Relaxed structures: Hf6Zn7

Films of Hf6Zn7 with (10-11) faces were cut to different thicknesses. Each has the bulk's composition, and bare surfaces. The in-plane lattice was held at the bulk's, and all atoms relaxed.

The (10-11) surface of Hf6Zn7 (R-3m), 4.4 Å film, relaxed in r2SCAN:
13
Lattice="10.02 0.0162 0 -1.3566 5.0184 0 0 0 17.006" pbc="T T F"
Zn 6.811 1.841 6.686
Hf 4.821 3.996 6.793
Hf 7.561 4.737 7.192
Hf 4.178 1.129 7.916
Zn 1.161 1.647 7.987
Zn 0.476 4.181 7.987
Zn 8.659 2.341 8.503
Zn 6.822 0.485 9.019
Zn 6.137 3.019 9.019
Hf 3.12 3.536 9.09
Hf 8.4 4.963 9.814
Hf 2.477 0.67 10.213
Zn 0.487 2.824 10.32

The (10-11) surface of Hf6Zn7 (R-3m), 4.4 Å film, relaxed in PBEsol:
13
Lattice="9.902 0 0 -1.3487 4.9891 0 0 0 17.006" pbc="T T F"
Zn 6.732 1.82 6.687
Hf 4.748 3.96 6.816
Hf 7.478 4.698 7.197
Hf 4.124 1.115 7.902
Zn 1.151 1.639 7.972
Zn 0.471 4.153 7.972
Zn 8.553 2.312 8.503
Zn 6.734 0.472 9.034
Zn 6.054 2.985 9.034
Hf 3.08 3.51 9.104
Hf 8.28 4.915 9.809
Hf 2.457 0.664 10.19
Zn 0.473 2.805 10.319

The (10-11) surface of Hf6Zn7 (R-3m), 8.8 Å film, relaxed in r2SCAN:
26
Lattice="10.02 0.0162 0 -1.3566 5.0184 0 0 0 21.4269" pbc="T T F"
Zn 6.756 1.827 6.654
Hf 4.851 4.004 6.723
Hf 7.582 4.742 7.142
Hf 4.135 1.118 7.891
Zn 1.109 1.62 7.994
Zn 0.417 4.178 7.994
Zn 8.63 2.333 8.447
Zn 6.824 0.502 9.004
Zn 6.148 3.005 9.004
Hf 3.152 3.545 9.177
Hf 8.177 4.903 10.035
Zn 0.395 2.799 10.258
Hf 2.395 0.647 10.353
Hf 4.899 1.324 11.074
Zn 5.541 4.191 11.169
Hf 7.78 2.103 11.392
Hf 2.785 3.445 12.25
Zn 0.469 1.47 12.423
Zn -0.211 3.985 12.423
Zn 7.327 4.673 12.98
Zn 6.185 0.352 13.433
Zn 5.519 2.812 13.433
Hf 3.158 0.854 13.536
Hf 8.375 2.264 14.285
Hf 1.086 2.986 14.704
Zn 0.537 0.145 14.773

The (10-11) surface of Hf6Zn7 (R-3m), 8.8 Å film, relaxed in PBEsol:
26
Lattice="9.902 0 0 -1.3487 4.9891 0 0 0 21.4269" pbc="T T F"
Zn 6.676 1.805 6.674
Hf 4.767 3.965 6.767
Hf 7.476 4.698 7.174
Hf 4.093 1.107 7.916
Zn 1.109 1.618 7.987
Zn 0.425 4.15 7.987
Zn 8.53 2.306 8.454
Zn 6.748 0.49 9.028
Zn 6.076 2.976 9.028
Hf 3.115 3.519 9.206
Hf 8.092 4.864 10.031
Zn 0.395 2.784 10.248
Hf 2.366 0.64 10.347
Hf 4.839 1.308 11.08
Zn 5.461 4.153 11.179
Hf 7.666 2.072 11.396
Hf 2.741 3.418 12.221
Zn 0.457 1.457 12.399
Zn -0.22 3.961 12.399
Zn 7.228 4.631 12.973
Zn 6.095 0.329 13.439
Zn 5.431 2.787 13.439
Hf 3.111 0.841 13.51
Hf 8.282 2.239 14.252
Hf 1.089 2.971 14.66
Zn 0.529 0.143 14.753

The (10-11) surface of Hf6Zn7 (R-3m), 13.3 Å film, relaxed in r2SCAN:
39
Lattice="10.02 0.0162 0 -1.3566 5.0184 0 0 0 25.8478" pbc="T T F"
Zn 6.757 1.827 6.639
Hf 4.831 3.998 6.701
Hf 7.561 4.737 7.136
Hf 4.114 1.112 7.871
Zn 1.105 1.621 8.018
Zn 0.415 4.175 8.018
Zn 8.635 2.334 8.419
Zn 6.833 0.499 8.974
Zn 6.154 3.012 8.974
Hf 3.154 3.545 9.174
Hf 8.176 4.903 10.02
Zn 0.394 2.799 10.28
Hf 2.395 0.647 10.373
Hf 4.92 1.33 10.984
Zn 5.522 4.185 11.138
Hf 7.763 2.099 11.368
Hf 2.762 3.439 12.218
Zn 0.428 1.474 12.45
Zn -0.244 3.961 12.45
Zn 7.298 4.665 12.924
Zn 6.177 0.335 13.398
Zn 5.504 2.822 13.398
Hf 3.171 0.857 13.63
Hf 8.19 2.214 14.48
Zn 0.411 0.111 14.71
Hf 1.012 2.966 14.864
Hf 3.538 3.649 15.475
Zn 5.538 1.497 15.568
Hf 6.42 4.428 15.827
Hf 2.779 0.751 16.674
Zn -0.221 1.284 16.874
Zn -0.9 3.798 16.874
Zn 7.317 1.978 17.429
Zn 5.518 0.122 17.83
Zn 4.828 2.675 17.83
Hf 1.819 3.184 17.977
Hf 7.034 4.594 18.712
Hf 1.102 0.298 19.147
Zn 9.195 2.486 19.209

The (10-11) surface of Hf6Zn7 (R-3m), 13.3 Å film, relaxed in PBEsol:
39
Lattice="9.902 0 0 -1.3487 4.9891 0 0 0 25.8478" pbc="T T F"
Zn 6.671 1.803 6.661
Hf 4.741 3.959 6.746
Hf 7.457 4.693 7.17
Hf 4.071 1.101 7.911
Zn 1.104 1.617 8.028
Zn 0.42 4.148 8.028
Zn 8.533 2.307 8.44
Zn 6.751 0.486 8.999
Zn 6.076 2.981 8.999
Hf 3.118 3.52 9.219
Hf 8.082 4.862 10.027
Zn 0.391 2.783 10.288
Hf 2.369 0.64 10.384
Hf 4.864 1.315 11.006
Zn 5.447 4.149 11.153
Hf 7.659 2.071 11.379
Hf 2.72 3.412 12.218
Zn 0.424 1.463 12.443
Zn -0.246 3.939 12.443
Zn 7.205 4.625 12.924
Zn 6.101 0.321 13.405
Zn 5.432 2.797 13.405
Hf 3.135 0.848 13.63
Hf 8.099 2.189 14.469
Zn 0.409 0.111 14.695
Hf 0.992 2.945 14.842
Hf 3.487 3.619 15.464
Zn 5.465 1.477 15.56
Hf 6.327 4.387 15.821
Hf 2.738 0.74 16.629
Zn -0.22 1.278 16.849
Zn -0.895 3.774 16.849
Zn 7.225 1.953 17.407
Zn 5.436 0.112 17.82
Zn 4.752 2.643 17.82
Hf 1.784 3.159 17.937
Hf 6.952 4.556 18.678
Hf 1.114 0.301 19.101
Zn 9.087 2.456 19.187
